Relaxed structures: Hg3S2Te

In Hg3S2Te, one S atom in 8 was replaced by As, Se or Br. All runs used one cell of 24 atoms, in which the atoms and the lattice relaxed.

Hg3S2Te (C2), relaxed in PBE+D3(BJ) (VASP):
{"group": "C2", "cell": {"a": 7.683, "b": 4.226, "c": 9.697, "beta": 92.05}, "sites": [["Hg", "2a", 0, 0.2962, 0], ["Hg", "4c", 0.1635, 0.8458, 0.319], ["S", "4c", 0.2437, 0.2744, 0.1603], ["Te", "2b", 0, 0.4635, 0.5]]}

Hg3S2Te (C2), relaxed in revPBE+D3 (SIESTA):
{"group": "C2", "cell": {"a": 7.272, "b": 4.113, "c": 9.702, "beta": 90.56}, "sites": [["Hg", "2a", 0, 0.3445, 0], ["Hg", "4c", 0.1764, 0.8265, 0.3123], ["S", "4c", 0.2343, 0.7812, 0.8438], ["Te", "2b", 0, 0.44, 0.5]]}

As substituting for S in Hg3S2Te (C2), 1 in 8, relaxed in PBE+D3(BJ) (VASP):
24
Lattice="0.031 -8.3213 0.0233 -7.6268 4.1887 -0.14 -0.1773 4.1876 -9.8302" pbc="T T T"
Hg -0.221 -1.248 -9.815
S -2.105 -1.134 -8.264
S -5.785 0.897 -8.321
S -2.015 3.083 -8.309
S -5.835 5.096 -8.333
Hg -5.122 -1.412 -6.78
Hg -1.401 0.698 -6.76
Hg -5.185 2.769 -6.823
Hg -1.344 -3.425 -6.714
Te -7.684 -1.868 -5.058
Te -3.869 -3.981 -4.96
Te -3.888 0.209 -4.961
Te -7.682 2.367 -5.035
Hg -2.562 -5.573 -3.153
Hg -2.598 -1.391 -3.155
Hg -6.482 0.668 -3.217
Hg -6.268 -3.329 -3.115
S -5.801 2.989 -1.7
S -1.952 -3.223 -1.609
As -5.65 -1.15 -1.626
S -1.968 0.94 -1.609
Hg -3.785 -3.353 -0.056
Hg -3.867 0.756 -0.123
Hg -0.001 -1.234 -0.014

As substituting for S in Hg3S2Te (C2), 1 in 8, relaxed in revPBE+D3 (SIESTA):
24
Lattice="0.0053 -8.1366 0.011 -7.2117 4.0739 -0.0425 -0.0373 4.08 -9.8714" pbc="T T T"
Hg -0.091 -1.329 -9.827
S -1.924 2.961 -8.366
S -2.04 -1.156 -8.316
S -5.541 0.845 -8.299
S -5.536 4.976 -8.322
Hg -4.882 2.771 -6.866
Hg -1.267 -3.329 -6.801
Hg -4.839 -1.32 -6.79
Hg -1.357 0.748 -6.846
Te -7.217 -1.795 -5.008
Te -7.221 2.353 -4.982
Te -3.596 -3.828 -4.947
Te -3.626 0.295 -4.922
Hg -2.292 -5.387 -3.06
Hg -2.355 -1.3 -3.074
Hg -6.085 0.663 -3.119
Hg -5.889 -3.311 -3.048
S -1.645 0.879 -1.56
S -5.277 2.866 -1.596
S -1.712 -3.17 -1.547
As -5.26 -1.17 -1.536
Hg -3.625 0.568 -0.079
Hg -7.176 2.681 -0.053
Hg -3.641 -3.447 -0.031

Se substituting for S in Hg3S2Te (C2), 1 in 8, relaxed in PBE+D3(BJ) (VASP):
24
Lattice="-0.0006 -8.4784 0.0052 -7.6913 4.2387 -0.134 -0.1683 4.2452 -9.7242" pbc="T T T"
Hg -3.988 0.846 -9.771
Hg -4.01 5.122 -9.779
Hg -0.235 -1.276 -9.692
S -5.842 0.94 -8.252
S -2.082 -1.139 -8.17
S -2.014 3.086 -8.216
S -5.851 5.21 -8.247
Hg -5.216 -1.463 -6.682
Hg -5.218 2.778 -6.726
Hg -1.376 -3.599 -6.645
Hg -1.382 0.675 -6.647
Te -0.089 -6.204 -4.857
Te -3.933 -4.098 -4.925
Te -0.108 -1.939 -4.904
Te -3.924 0.16 -4.912
Hg -6.474 0.718 -3.253
Hg -6.483 4.88 -3.233
Hg -2.634 -1.471 -3.146
Hg -2.637 2.775 -3.144
S -5.851 3.064 -1.672
S -1.989 -3.284 -1.594
Se -5.781 -1.184 -1.642
S -1.994 0.975 -1.58
Hg -7.69 2.979 -0.144

Se substituting for S in Hg3S2Te (C2), 1 in 8, relaxed in revPBE+D3 (SIESTA):
24
Lattice="-0.006 -8.255 0.0022 -7.2819 4.1221 -0.0357 -0.034 4.1298 -9.7361" pbc="T T T"
Hg -7.303 6.814 -9.758
Hg -0.088 -1.454 -9.671
Hg -3.661 4.845 -9.737
S -2.023 -1.157 -8.191
S -5.579 0.879 -8.227
S -1.97 2.977 -8.248
S -5.589 5.052 -8.223
Hg -1.323 -3.441 -6.699
Hg -4.951 -1.345 -6.679
Hg -1.355 0.748 -6.712
Hg -4.909 2.772 -6.746
Te -0.036 -5.944 -4.88
Te -3.672 -3.886 -4.881
Te -0.023 -1.798 -4.937
Te -3.65 0.242 -4.852
Hg -2.365 -5.465 -3.05
Hg -6.067 -3.466 -3.108
Hg -6.029 0.76 -3.118
Hg -2.305 -1.343 -3.044
S -5.371 2.959 -1.561
S -1.689 -3.235 -1.53
Se -5.327 -1.182 -1.533
S -1.706 0.927 -1.521
Hg -3.629 -3.543 -0.027

Br substituting for S in Hg3S2Te (C2), 1 in 8, relaxed in PBE+D3(BJ) (VASP):
24
Lattice="-0.0297 -8.5601 0.0745 -7.5673 4.2537 -0.0924 -0.0546 4.3645 -9.8487" pbc="T T T"
Hg -3.795 5.313 -9.838
Hg -0.186 -1.974 -9.345
S -5.672 1.039 -8.378
S -1.949 3.136 -8.366
S -2.173 -0.897 -8.266
S -5.675 5.348 -8.339
Hg -5.156 2.91 -6.814
Hg -1.267 0.816 -6.713
Hg -1.355 -3.721 -6.605
Hg -4.953 -1.489 -6.649
Te -0.168 -1.794 -5.085
Te -3.869 -4.136 -4.884
Te -7.583 -1.862 -4.913
Te -3.796 0.244 -4.857
Hg -6.164 1.001 -3.385
Hg -6.422 4.809 -3.321
Hg -2.436 -5.682 -3.061
Hg -2.598 -1.477 -3.128
S -1.876 -3.274 -1.638
S -5.719 3.094 -1.632
Br -5.866 -1.087 -1.537
S -1.885 1.018 -1.523
Hg -3.667 -3.492 -0.004
Hg -0.018 -1.402 -0.025
